Relaxed structures: Sc5HfN4

The outermost plane of Sc on both faces of a (100) film of Sc5HfN4 was replaced by Al, In or Bi. The film has 20 atoms in its cell. They relaxed, at the in-plane lattice that an earlier step gave it.

A (100) film of Sc5HfN4, about 13 Å thick (on the ordered crystal's own axes), relaxed in PBEsol (VASP):
20
Lattice="3.1806 0 0 0 6.3981 0 0 0 24.2153" pbc="T T F"
N 1.59 4.799 6.516
Sc 0 3.32 6.581
Sc 0 6.278 6.574
Sc 1.59 1.588 8.717
N 0 3.221 8.735
N 0 6.386 8.731
Hf 1.59 4.804 8.764
Sc 0 3.287 10.933
N 1.59 4.779 10.99
Sc 0 6.303 10.998
N 0 0.016 13.225
Sc 1.59 4.89 13.218
Sc 1.59 1.508 13.283
N 1.59 1.574 15.48
Sc 0 3.206 15.499
N 1.59 4.807 15.484
Hf 0 6.389 15.451
Sc 1.59 1.475 17.635
Sc 1.59 4.914 17.641
N 0 6.394 17.699

A (100) film of Sc5HfN4, about 13 Å thick (on the ordered crystal's own axes), with Al for the outermost Sc, relaxed in PBEsol (VASP):
20
Lattice="3.1806 0 0 0 6.3981 0 0 0 24.1799" pbc="T T F"
N 1.59 4.824 6.548
Al 0 3.429 6.666
Al 0 6.192 6.671
Sc 1.59 1.601 8.518
N 0 3.254 8.659
N 0 6.375 8.661
Hf 1.59 4.814 8.819
Sc 0 3.265 10.91
N 1.59 4.783 10.983
Sc 0 6.322 10.983
N 0 0.012 13.197
Sc 1.59 4.871 13.196
Sc 1.59 1.53 13.27
Hf 0 6.379 15.361
N 1.59 1.541 15.521
N 1.59 4.818 15.519
Sc 0 3.194 15.662
Al 1.59 1.366 17.514
Al 1.59 5.001 17.509
N 0 6.369 17.632

A (100) film of Sc5HfN4, about 13 Å thick (on the ordered crystal's own axes), with In for the outermost Sc, relaxed in PBEsol (VASP):
20
Lattice="3.1806 0 0 0 6.3981 0 0 0 24.1799" pbc="T T F"
In 0 6.081 5.419
In 0 2.979 6.352
N 1.59 4.593 6.504
Sc 1.59 1.543 8.601
Hf 1.59 4.812 8.585
N 0 3.206 8.817
N 0 6.387 8.762
Sc 0 3.306 10.914
N 1.59 4.785 10.963
Sc 0 6.301 10.956
N 0 0.01 13.217
Sc 1.59 4.892 13.224
Sc 1.59 1.489 13.266
N 1.59 1.589 15.363
N 1.59 4.806 15.418
Sc 0 3.252 15.578
Hf 0 6.381 15.595
N 0 0.202 17.676
In 1.59 1.816 17.828
In 1.59 5.112 18.761

A (100) film of Sc5HfN4, about 13 Å thick (on the ordered crystal's own axes), with Bi for the outermost Sc, relaxed in PBEsol (VASP):
20
Lattice="3.1806 0 0 0 6.3981 0 0 0 24.1799" pbc="T T F"
Bi 0 4.846 5.116
Bi 0 1.641 5.528
N 1.59 4.839 6.547
Sc 1.59 1.602 8.389
Hf 1.59 4.825 8.572
N 0 3.242 8.802
N 0 6.391 8.81
Sc 0 3.286 10.86
Sc 0 6.322 10.934
N 1.59 4.787 10.973
N 0 0.007 13.207
Sc 1.59 4.871 13.246
Sc 1.59 1.509 13.319
N 1.59 1.553 15.377
N 1.59 4.802 15.369
Hf 0 6.368 15.608
Sc 0 3.193 15.791
N 0 6.354 17.633
Bi 1.59 3.154 18.651
Bi 1.59 6.347 19.064
